Relaxed structures: MgScZr2

In MgScZr2, every Mg atom was replaced by Al, Zn or Ag. Each began in the structure of MgScZr2, and the atoms and the lattice relaxed within its symmetry.

MgScZr2 (P4mm), relaxed in AM05 (VASP):
{"group": "P4mm", "cell": {"a": 3.155, "c": 9.051}, "sites": [["Mg", "1b", 0.5, 0.5, 0.2561], ["Sc", "1a", 0, 0, 0.9987], ["Zr", "1a", 0, 0, 0.5104], ["Zr", "1b", 0.5, 0.5, 0.7556]]}

MgScZr2 (P4mm), relaxed in MS0 (VASP):
{"group": "P4mm", "cell": {"a": 3.216, "c": 9.032}, "sites": [["Mg", "1b", 0.5, 0.5, 0.2571], ["Sc", "1a", 0, 0, 0.0003], ["Zr", "1a", 0, 0, 0.5084], ["Zr", "1b", 0.5, 0.5, 0.755]]}

MgScZr2 (P4mm), relaxed in LDA (CP2K):
{"group": "P4mm", "cell": {"a": 3.106, "c": 9.04}, "sites": [["Mg", "1b", 0.5, 0.5, 0.2548], ["Sc", "1a", 0, 0, 0.9971], ["Zr", "1a", 0, 0, 0.5122], ["Zr", "1b", 0.5, 0.5, 0.7567]]}

AlScZr2 (P4mm), relaxed in PBEsol (our DFT code):
{"group": "P4mm", "cell": {"a": 3.134, "c": 8.466}, "sites": [["Al", "1b", 0.5, 0.5, 0.2554], ["Sc", "1a", 0, 0, 0.0227], ["Zr", "1a", 0, 0, 0.4868], ["Zr", "1b", 0.5, 0.5, 0.7559]]}

AlScZr2 (P4mm), relaxed in AM05 (VASP):
{"group": "P4mm", "cell": {"a": 3.138, "c": 8.47}, "sites": [["Al", "1b", 0.5, 0.5, 0.2556], ["Sc", "1a", 0, 0, 0.0231], ["Zr", "1a", 0, 0, 0.4866], ["Zr", "1b", 0.5, 0.5, 0.7554]]}

AlScZr2 (P4mm), relaxed in MS0 (VASP):
{"group": "P4mm", "cell": {"a": 3.206, "c": 8.394}, "sites": [["Al", "1b", 0.5, 0.5, 0.2568], ["Sc", "1a", 0, 0, 0.0244], ["Zr", "1a", 0, 0, 0.4839], ["Zr", "1b", 0.5, 0.5, 0.7557]]}

AlScZr2 (P4mm), relaxed in LDA (CP2K):
{"group": "P4mm", "cell": {"a": 3.093, "c": 8.419}, "sites": [["Al", "1b", 0.5, 0.5, 0.2547], ["Sc", "1a", 0, 0, 0.0233], ["Zr", "1a", 0, 0, 0.4865], ["Zr", "1b", 0.5, 0.5, 0.7563]]}

ZnScZr2 (P4mm), relaxed in PBEsol (our DFT code):
{"group": "P4mm", "cell": {"a": 3.17, "c": 8.051}, "sites": [["Sc", "1a", 0, 0, 0.0326], ["Zn", "1b", 0.5, 0.5, 0.2526], ["Zr", "1a", 0, 0, 0.4807], ["Zr", "1b", 0.5, 0.5, 0.7549]]}

ZnScZr2 (P4mm), relaxed in AM05 (VASP):
{"group": "P4mm", "cell": {"a": 3.18, "c": 8.04}, "sites": [["Sc", "1a", 0, 0, 0.0329], ["Zn", "1b", 0.5, 0.5, 0.2534], ["Zr", "1a", 0, 0, 0.4805], ["Zr", "1b", 0.5, 0.5, 0.754]]}

ZnScZr2 (P4mm), relaxed in MS0 (VASP):
{"group": "P4mm", "cell": {"a": 3.242, "c": 8.057}, "sites": [["Sc", "1a", 0, 0, 0.037], ["Zn", "1b", 0.5, 0.5, 0.2552], ["Zr", "1a", 0, 0, 0.4783], ["Zr", "1b", 0.5, 0.5, 0.7503]]}

ZnScZr2 (P4mm), relaxed in LDA (CP2K):
{"group": "P4mm", "cell": {"a": 3.128, "c": 7.985}, "sites": [["Sc", "1a", 0, 0, 0.0327], ["Zn", "1b", 0.5, 0.5, 0.2508], ["Zr", "1a", 0, 0, 0.4806], ["Zr", "1b", 0.5, 0.5, 0.7567]]}

AgScZr2 (P4mm), relaxed in PBEsol (our DFT code):
{"group": "P4mm", "cell": {"a": 3.182, "c": 8.234}, "sites": [["Ag", "1b", 0.5, 0.5, 0.2509], ["Sc", "1a", 0, 0, 0.0219], ["Zr", "1a", 0, 0, 0.493], ["Zr", "1b", 0.5, 0.5, 0.755]]}

AgScZr2 (P4mm), relaxed in AM05 (VASP):
{"group": "P4mm", "cell": {"a": 3.183, "c": 8.257}, "sites": [["Ag", "1b", 0.5, 0.5, 0.2517], ["Sc", "1a", 0, 0, 0.0218], ["Zr", "1a", 0, 0, 0.4929], ["Zr", "1b", 0.5, 0.5, 0.7544]]}

AgScZr2 (P4mm), relaxed in MS0 (VASP):
{"group": "P4mm", "cell": {"a": 3.253, "c": 8.216}, "sites": [["Ag", "1b", 0.5, 0.5, 0.2531], ["Sc", "1a", 0, 0, 0.028], ["Zr", "1a", 0, 0, 0.4891], ["Zr", "1b", 0.5, 0.5, 0.7506]]}

AgScZr2 (P4mm), relaxed in LDA (CP2K):
{"group": "P4mm", "cell": {"a": 3.155, "c": 8.107}, "sites": [["Ag", "1b", 0.5, 0.5, 0.2491], ["Sc", "1a", 0, 0, 0.0226], ["Zr", "1a", 0, 0, 0.4926], ["Zr", "1b", 0.5, 0.5, 0.7565]]}

ZnScZr2 (P4mm), held on the lattice of MgScZr2, relaxed in r2SCAN (our DFT code):
{"group": "P4mm", "cell": {"a": 3.217, "c": 9.021}, "sites": [["Sc", "1a", 0, 0, 0.0375], ["Zn", "1b", 0.5, 0.5, 0.2573], ["Zr", "1a", 0, 0, 0.4823], ["Zr", "1b", 0.5, 0.5, 0.7437]]}

ZnScZr2 (P4mm), held on the lattice of MgScZr2, relaxed in PBEsol (our DFT code):
{"group": "P4mm", "cell": {"a": 3.149, "c": 9.037}, "sites": [["Sc", "1a", 0, 0, 0.0303], ["Zn", "1b", 0.5, 0.5, 0.2561], ["Zr", "1a", 0, 0, 0.4855], ["Zr", "1b", 0.5, 0.5, 0.7488]]}

ZnScZr2 (P4mm), held on the lattice of MgScZr2, relaxed in AM05 (VASP):
{"group": "P4mm", "cell": {"a": 3.155, "c": 9.048}, "sites": [["Sc", "1a", 0, 0, 0.0301], ["Zn", "1b", 0.5, 0.5, 0.2568], ["Zr", "1a", 0, 0, 0.4858], ["Zr", "1b", 0.5, 0.5, 0.7481]]}

ZnScZr2 (P4mm), held on the lattice of MgScZr2, relaxed in MS0 (VASP):
{"group": "P4mm", "cell": {"a": 3.216, "c": 9.033}, "sites": [["Sc", "1a", 0, 0, 0.0376], ["Zn", "1b", 0.5, 0.5, 0.258], ["Zr", "1a", 0, 0, 0.4822], ["Zr", "1b", 0.5, 0.5, 0.7429]]}

ZnScZr2 (P4mm), held on the lattice of MgScZr2, relaxed in LDA (CP2K):
{"group": "P4mm", "cell": {"a": 3.106, "c": 9.042}, "sites": [["Sc", "1a", 0, 0, 0.0324], ["Zn", "1b", 0.5, 0.5, 0.2548], ["Zr", "1a", 0, 0, 0.4853], ["Zr", "1b", 0.5, 0.5, 0.7484]]}
